Relaxed structures: Mg4Ag3Sn

Films of Mg4Ag3Sn with (11-20) faces were cut to different thicknesses. Each has the bulk's composition, and bare surfaces. Indices refer to the conventional cell of the ordered crystal (R-3m). On the cubic axes of the simpler crystal in which Ag and Sn aren't told apart, (11-20) is of the type {110}. The in-plane lattice was held at the bulk's, and all atoms relaxed.

The (11-20) surface of Mg4Ag3Sn (R-3m), 4.7 Å film, relaxed in r2SCAN:
16
Lattice="8.3781 0.0148 0 -2.7067 7.7692 0 0 0 15.3648" pbc="T T F"
Sn 4.189 0.007 6.32
Mg 4.254 3.047 6.393
Mg 1.417 4.737 6.393
Mg 7.042 1.065 6.467
Mg -1.371 6.719 6.467
Ag 1.452 1.885 6.668
Ag -1.353 3.885 6.717
Ag 4.219 5.899 6.668
Ag 0 0 8.647
Ag 5.572 2.015 8.697
Ag 0.099 5.769 8.697
Mg -0.018 2.835 8.897
Mg 5.689 4.949 8.897
Mg 2.771 0.852 8.971
Sn 2.836 3.892 9.044
Mg 2.901 6.931 8.971

The (11-20) surface of Mg4Ag3Sn (R-3m), 4.7 Å film, relaxed in PBEsol:
16
Lattice="8.2995 -0.0001 0 -2.6951 7.7357 0 0 0 15.3648" pbc="T T F"
Mg 4.223 3.072 6.317
Mg 1.382 4.664 6.317
Sn 4.15 0 6.398
Mg 7.002 1.072 6.444
Mg -1.398 6.664 6.444
Ag 1.509 1.837 6.729
Ag -1.348 3.868 6.743
Ag 4.096 5.899 6.729
Ag 0 0 8.622
Ag 5.443 2.031 8.636
Ag 0.161 5.705 8.636
Mg -0.05 2.796 8.92
Mg 5.655 4.939 8.92
Mg 2.729 0.796 9.048
Sn 2.802 3.868 8.967
Mg 2.875 6.94 9.048

The (11-20) surface of Mg4Ag3Sn (R-3m), 7.1 Å film, relaxed in r2SCAN:
24
Lattice="8.3781 0.0148 0 -2.7067 7.7692 0 0 0 17.7295" pbc="T T F"
Sn 4.189 0.007 6.208
Mg 4.324 2.984 6.401
Mg 1.347 4.8 6.401
Mg 7.038 1.035 6.539
Mg -1.367 6.749 6.539
Ag 1.429 1.899 6.65
Ag 4.243 5.885 6.65
Ag -1.353 3.885 6.677
Ag 0 0 8.865
Mg 2.854 0.826 8.865
Ag 5.636 2.079 8.865
Mg -0.002 2.842 8.865
Sn 2.836 3.892 8.865
Mg 5.673 4.942 8.865
Ag 0.036 5.705 8.865
Mg 2.817 6.958 8.865
Ag 1.429 1.899 11.08
Ag -1.353 3.885 11.052
Ag 4.243 5.885 11.08
Mg 7.038 1.035 11.19
Mg -1.367 6.749 11.19
Mg 4.324 2.984 11.328
Mg 1.347 4.8 11.328
Sn 4.189 0.007 11.521

The (11-20) surface of Mg4Ag3Sn (R-3m), 7.1 Å film, relaxed in PBEsol:
24
Lattice="8.2995 -0.0001 0 -2.6951 7.7357 0 0 0 17.7295" pbc="T T F"
Sn 4.15 0 6.212
Mg 4.279 2.987 6.383
Mg 1.325 4.749 6.383
Mg 6.987 1.033 6.535
Mg -1.383 6.702 6.535
Ag 1.459 1.87 6.671
Ag -1.348 3.868 6.701
Ag 4.145 5.865 6.671
Ag 0 0 8.865
Mg 2.831 0.797 8.865
Ag 5.553 2.073 8.865
Mg -0.006 2.814 8.865
Sn 2.802 3.868 8.865
Mg 5.61 4.921 8.865
Ag 0.052 5.662 8.865
Mg 2.773 6.939 8.865
Ag -1.348 3.868 11.028
Ag 1.459 1.87 11.058
Ag 4.145 5.865 11.058
Mg 6.987 1.033 11.195
Mg -1.383 6.702 11.195
Mg 4.279 2.987 11.346
Mg 1.325 4.749 11.346
Sn 4.15 0 11.518

The (11-20) surface of Mg4Ag3Sn (R-3m), 9.5 Å film, relaxed in r2SCAN:
32
Lattice="8.3781 0.0148 0 -2.7067 7.7692 0 0 0 20.0943" pbc="T T F"
Sn 4.189 0.007 6.27
Mg 4.301 3.003 6.26
Mg 1.37 4.781 6.26
Mg 7.045 1.036 6.51
Mg -1.374 6.748 6.51
Ag 1.37 1.954 6.645
Ag 4.301 5.83 6.645
Ag -1.353 3.885 6.714
Ag 0 0 8.787
Mg 2.77 0.871 8.842
Ag 5.602 2.073 8.773
Sn 2.836 3.892 8.751
Ag 0.069 5.711 8.773
Mg 2.901 6.912 8.842
Mg -0.015 2.857 8.96
Mg 5.686 4.927 8.96
Mg 7.04 1.042 11.134
Mg -1.368 6.742 11.134
Sn 4.189 0.007 11.343
Ag 1.423 1.826 11.321
Mg 4.254 3.028 11.252
Ag -1.353 3.885 11.307
Mg 1.417 4.756 11.252
Ag 4.249 5.958 11.321
Ag 0 0 13.38
Ag 5.654 1.945 13.45
Ag 0.017 5.839 13.45
Mg -0.02 2.864 13.585
Mg 5.692 4.92 13.585
Mg 2.724 0.897 13.834
Sn 2.836 3.892 13.824
Mg 2.947 6.887 13.834

The (11-20) surface of Mg4Ag3Sn (R-3m), 9.5 Å film, relaxed in PBEsol:
32
Lattice="8.2995 -0.0001 0 -2.6951 7.7357 0 0 0 20.0943" pbc="T T F"
Mg 4.291 3.011 6.198
Mg 1.313 4.724 6.198
Sn 4.15 0 6.358
Mg 7.019 1.038 6.493
Mg -1.415 6.697 6.493
Ag 1.438 1.912 6.695
Ag -1.348 3.868 6.743
Ag 4.166 5.824 6.695
Ag 5.52 2.054 8.722
Sn 2.802 3.868 8.666
Ag 0.084 5.682 8.722
Ag 0 0 8.778
Mg 2.747 0.848 8.918
Mg 2.858 6.888 8.918
Mg -0.024 2.832 8.973
Mg 5.628 4.904 8.973
Mg 6.976 1.036 11.122
Mg -1.371 6.7 11.122
Mg 4.205 3.02 11.176
Mg 1.399 4.716 11.176
Ag -1.348 3.868 11.316
Sn 4.15 0 11.428
Ag 1.432 1.814 11.372
Ag 4.173 5.922 11.372
Ag 0 0 13.351
Ag 5.514 1.956 13.399
Ag 0.091 5.78 13.399
Mg -0.067 2.829 13.601
Mg 5.672 4.906 13.601
Sn 2.802 3.868 13.737
Mg 2.661 0.857 13.896
Mg 2.944 6.879 13.896

The (11-20) surface of Mg4Ag3Sn (R-3m), 11.8 Å film, relaxed in r2SCAN:
40
Lattice="8.3781 0.0148 0 -2.7067 7.7692 0 0 0 22.459" pbc="T T F"
Sn 4.189 0.007 6.207
Mg 4.319 2.984 6.338
Mg 1.352 4.8 6.338
Mg 7.039 1.021 6.518
Mg -1.367 6.763 6.518
Ag 1.343 1.963 6.608
Ag 4.329 5.821 6.608
Ag -1.353 3.885 6.702
Ag 0 0 8.848
Mg 2.763 0.874 8.781
Ag 5.648 2.054 8.835
Sn 2.836 3.892 8.812
Ag 0.023 5.73 8.835
Mg 2.909 6.91 8.781
Mg -0.012 2.852 8.923
Mg 5.683 4.932 8.923
Sn 4.189 0.007 11.23
Mg 7.054 1.026 11.23
Ag 1.406 1.847 11.23
Mg 4.322 2.999 11.23
Ag -1.353 3.885 11.23
Mg 1.349 4.785 11.23
Ag 4.266 5.937 11.23
Mg -1.383 6.758 11.23
Mg -0.012 2.852 13.536
Mg 5.683 4.932 13.536
Ag 0 0 13.611
Ag 5.648 2.054 13.625
Sn 2.836 3.892 13.647
Ag 0.023 5.73 13.625
Mg 2.763 0.874 13.678
Mg 2.909 6.91 13.678
Ag -1.353 3.885 15.757
Mg 7.039 1.021 15.941
Ag 1.343 1.963 15.851
Ag 4.329 5.821 15.851
Mg -1.367 6.763 15.941
Mg 4.319 2.984 16.121
Mg 1.352 4.8 16.121
Sn 4.189 0.007 16.252

The (11-20) surface of Mg4Ag3Sn (R-3m), 11.8 Å film, relaxed in PBEsol:
40
Lattice="8.2995 -0.0001 0 -2.6951 7.7357 0 0 0 22.459" pbc="T T F"
Sn 4.15 0 6.249
Mg 4.281 2.983 6.309
Mg 1.324 4.752 6.309
Mg 6.994 1.018 6.531
Mg -1.39 6.718 6.531
Ag 1.378 1.94 6.65
Ag -1.348 3.868 6.738
Ag 4.227 5.796 6.65
Mg 2.734 0.854 8.806
Ag 5.55 2.041 8.831
Sn 2.802 3.868 8.793
Ag 0.054 5.695 8.831
Mg 2.871 6.882 8.806
Ag 0 0 8.867
Mg -0.025 2.829 8.94
Mg 5.63 4.907 8.94
Sn 4.15 0 11.23
Mg 6.986 1.019 11.23
Ag 1.412 1.831 11.23
Mg 4.263 2.988 11.23
Ag -1.348 3.868 11.23
Mg 1.342 4.748 11.23
Ag 4.193 5.905 11.23
Mg -1.382 6.716 11.23
Mg -0.025 2.829 13.519
Mg 5.63 4.907 13.519
Ag 0 0 13.592
Ag 5.55 2.041 13.628
Ag 0.054 5.695 13.628
Mg 2.734 0.854 13.653
Sn 2.802 3.868 13.666
Mg 2.871 6.882 13.653
Ag -1.348 3.868 15.721
Ag 1.378 1.94 15.809
Ag 4.227 5.796 15.809
Mg 6.994 1.018 15.928
Mg -1.39 6.718 15.928
Mg 4.281 2.983 16.15
Mg 1.324 4.752 16.15
Sn 4.15 0 16.21
